Computed properties of Ti2In3 (P4/m)

The starting structure is a calculated one from the Alexandria database (agm002190593).

We optimised the atoms and lattice with plane-wave r2SCAN in our DFT code, keeping the symmetry. We then ran the hybrid HSE06 (our DFT code) on the result. For comparison we relaxed it with PBEsol (our DFT code) and the machine-learned potential PET-OMat-S.

Computing times, on virtual CPUs of a shared AMD EPYC server
Method | k-points | One run
r2SCAN (our DFT code) | 5×5×8 | 48 s on 1 CPU
r2SCAN (VASP) | 5×5×8 | not given
PBEsol (our DFT code) | 5×5×8 | 32 s on 1 CPU
mBEEF (VASP) | 5×5×8 | not given
r2SCAN+SOC (our DFT code) | 5×5×8 | 68 s on 2 CPUs
HSE06 (our DFT code) | 5×5×8 | 40 s on 8 CPUs
HSEsol (our DFT code) | 5×5×8 | 43 s on 8 CPUs
PET-OMat-S | n/a | under 1 s on 1 CPU
One run is the wall time to compute the 10-atom cell from scratch, at fixed geometry with those k-points, plus any analysis of its bands, orbitals and charges, which differs between methods.

HSE06 tends to make a metal's bands too wide and its moments too large, so a GGA is often nearer to measurement. The density of states is a broadened average over interpolated bands, and can be 20% or more from the value at the Fermi level itself.

data_Ti2In3
_symmetry_space_group_name_H-M 'P4/m'
_symmetry_Int_Tables_number 83
_cell_length_a 6.764
_cell_length_b 6.764
_cell_length_c 4.314
_cell_angle_alpha 90
_cell_angle_beta 90
_cell_angle_gamma 90
loop_
_atom_site_label
_atom_site_fract_x
_atom_site_fract_y
_atom_site_fract_z
Ti1 0.2007 0.3819 0
In1 0 0 0
In2 0.5 0.5 0.5
In3 0.316 0.1061 0.5

At 0 K, PBEsol finds no imaginary vibration at the zone centre.

Formation energy (eV/atom): r2SCAN gives −0.208, PBEsol gives −0.177, PET-OMat-S gives −0.117
Volume per atom (Å³): r2SCAN gives 19.74, PBEsol gives 19.24, PET-OMat-S gives 20.13
Bulk modulus (GPa): PBEsol gives 99, PET-OMat-S gives 84
Density of states at E_F (states/eV per atom): r2SCAN gives 0.59, HSE06 gives 0.45, PBEsol gives 0.64
Shear modulus (GPa): PBEsol gives 55, PET-OMat-S gives 45
Debye temperature from elasticity (K): PBEsol gives 332, PET-OMat-S gives 303
Highest phonon at Γ (cm⁻¹): PBEsol gives 242, PET-OMat-S gives 221

It has no band gap in r2SCAN, and the states at the Fermi level are mainly Ti d. It has none in HSE06 or HSEsol either.